Relaxed structures: Ta3W2Mo

In Ta3W2Mo, every Mo atom was replaced by Ti, V or Nb. Each began in the structure of Ta3W2Mo, and the atoms and the lattice relaxed within its symmetry.

Ta3W2Ti (P4/mmm), relaxed in PBEsol:
{"group": "P4/mmm", "cell": {"a": 3.216, "c": 9.692}, "sites": [["Ta", "1a", 0, 0, 0], ["Ta", "2g", 0, 0, 0.3258], ["Ti", "1d", 0.5, 0.5, 0.5], ["W", "2h", 0.5, 0.5, 0.1678]]}

Ta3W2Nb (P4/mmm), relaxed in PBEsol:
{"group": "P4/mmm", "cell": {"a": 3.219, "c": 9.765}, "sites": [["Nb", "1d", 0.5, 0.5, 0.5], ["Ta", "1a", 0, 0, 0], ["Ta", "2g", 0, 0, 0.3263], ["W", "2h", 0.5, 0.5, 0.1657]]}
